Relaxed structures: PbRuO3

In PbRuO3, every Ru atom was replaced by Sn or Hf. Each began in the structure of PbRuO3, and the atoms and the lattice relaxed within its symmetry.

PbSnO3 (Pm-3m), unstable to distortion according to a learned potential, relaxed in PBEsol (VASP):
{"group": "Pm-3m", "cell": {"a": 4.075}, "sites": [["O", "3d", 0, 0, 0.5], ["Pb", "1b", 0.5, 0.5, 0.5], ["Sn", "1a", 0, 0, 0]]}

PbHfO3 (Pm-3m), unstable to distortion according to a learned potential, relaxed in PBEsol (VASP):
{"group": "Pm-3m", "cell": {"a": 4.107}, "sites": [["Hf", "1a", 0, 0, 0], ["O", "3d", 0, 0, 0.5], ["Pb", "1b", 0.5, 0.5, 0.5]]}

PbHfO3 (Pm-3m), held on the lattice of PbRuO3, relaxed in PBEsol (VASP):
{"group": "Pm-3m", "cell": {"a": 3.929}, "sites": [["Hf", "1a", 0, 0, 0], ["O", "3d", 0, 0, 0.5], ["Pb", "1b", 0.5, 0.5, 0.5]]}

PbHfO3 (Pm-3m), held on the lattice of PbRuO3, relaxed in r2SCAN (our DFT code):
{"group": "Pm-3m", "cell": {"a": 3.962}, "sites": [["Hf", "1a", 0, 0, 0], ["O", "3d", 0, 0, 0.5], ["Pb", "1b", 0.5, 0.5, 0.5]]}
